Computed properties of HfBiSb (P4/nmm)

HfBiSb was built from HfSb2 (P4/nmm) by making a 1 + 1 superlattice of Sb and Bi (110) planes.

Structure relaxed by r2SCAN in our DFT code. Relaxed separately: the hybrid HSE06 (our DFT code), PBEsol (our DFT code) and the machine-learned potential PET-MAD-S 1.6.

Computing times, on virtual CPUs of a shared AMD EPYC server
Method | k-points | One run
r2SCAN (our DFT code) | 8×8×4 | 58 s on 1 CPU
r2SCAN (GPAW) | 8×8×4 | not given
PBEsol (our DFT code) | 8×8×4 | 30 s on 1 CPU
rSCAN (GPAW) | 8×8×4 | not given
MS-B86bl (VASP) | 8×8×4 | not given
HSE06 (our DFT code) | 8×8×4 | 64 s on 6 CPUs
PET-MAD-S 1.6 | n/a | under 1 s on 1 CPU
One run is the wall time to compute the 6-atom cell from scratch, at fixed geometry with those k-points, plus any analysis of its bands, orbitals and charges, which differs between methods.

HSE06 tends to make a metal's bands too wide and its moments too large, so a GGA is often nearer to measurement. The density of states is a broadened average over interpolated bands, and can be 20% or more from the value at the Fermi level itself.

Property | Method and value
Formation energy (eV/atom) | r2SCAN gives −0.193, HSE06 gives −0.249, PBEsol gives −0.203, PET-MAD-S 1.6 gives −0.196
Volume per atom (Å³) | r2SCAN gives 25.98, HSE06 gives 25.73, PBEsol gives 25.23, PET-MAD-S 1.6 gives 26.11
Bulk modulus (GPa) | r2SCAN gives 84, HSE06 gives 86, PBEsol gives 87, PET-MAD-S 1.6 gives 84
Density of states within 0.4 eV of E_F (states/eV per atom) | r2SCAN gives 0.31, HSE06 gives 0.26, PBEsol gives 0.34
Shear modulus (GPa) | r2SCAN gives 32, HSE06 gives 34, PBEsol gives 32, PET-MAD-S 1.6 gives 33
Debye temperature from elasticity (K) | r2SCAN gives 194, HSE06 gives 200, PBEsol gives 194, PET-MAD-S 1.6 gives 196

It has no band gap in r2SCAN, and the states at the Fermi level are mainly Hf d, Sb p and Bi p. It has none in HSE06 either.

At 0 K, PBEsol finds no imaginary vibration at the zone centre.

The crystal is tetragonal, P4/nmm (No. 129, origin choice 1), with a = 4.228 Å, c = 8.719 Å. Its sites are Bi 2a (0, 0, 0); Sb 2c (0, 1/2, 0.381); Hf 2c (1/2, 0, 0.279).